Crystal record: Ge3Sc2SeTe5 (R3m)

Ge3Sc2SeTe5 was modelled from Ge3Sb2SeTe5 (R3m; itself made from Ge3Sb2Te6 by substitution) by replacing Sb by Sc.

r2SCAN+rVV10: meta-GGA DFT, gave the structure
HSE06: hybrid DFT, at the r2SCAN+rVV10 geometry
rVV10: plane-wave DFT, relaxed for itself

Computing times, on virtual CPUs of a shared AMD EPYC server
Method | k-points | One run
r2SCAN+rVV10 | 8×8×8 | 2.8 min on 2 CPUs
rVV10 | 8×8×8 | 2 min on 2 CPUs
HSE06 | 8×8×8 | 2.4 min on 16 CPUs
HSE03 | 8×8×8 | 2.4 min on 16 CPUs
One run is the wall time to compute the 11-atom cell from scratch, at fixed geometry with those k-points, plus any analysis of its bands, orbitals and charges, which differs between methods.

HSE06 tends to make a metal's bands too wide and its moments too large, so a GGA is often nearer to measurement. The density of states is a broadened average over interpolated bands, and can be 20% or more from the value at the Fermi level itself.

Property | r2SCAN+rVV10 | HSE06 | rVV10
Formation energy (eV/atom) | −0.659 | n/a | −0.591
Volume per atom (Å³) | 27.70 | n/a | 29.04
Bulk modulus (GPa) | n/a | n/a | 32
Density of states within 0.4 eV of E_F (states/eV per atom) | 0.19 | 0.15 | 0.25
Shear modulus (GPa) | n/a | n/a | 19
Highest phonon at Γ (cm⁻¹) | 260 | n/a | 239

It has no band gap in r2SCAN+rVV10, and the states at the Fermi level are mainly Sc d and Te p. It has none in HSE06 or HSE03 either.

At 0 K, r2SCAN+rVV10 finds no imaginary vibration at the zone centre.

The crystal is trigonal, R3m (No. 160, hexagonal axes), with a = 4.031 Å, c = 64.949 Å. Its sites are Ge 3a (0, 0, 0.4587), 3a (0, 0, 0.7320), 3a (0, 0, 0.6443); Se 3a (0, 0, 0.9968); Sc 3a (0, 0, 0.9137), 3a (0, 0, 0.1897); Te 3a (0, 0, 0.5517), 3a (0, 0, 0.2722), 3a (0, 0, 0.1024), 3a (0, 0, 0.8312), 3a (0, 0, 0.3762).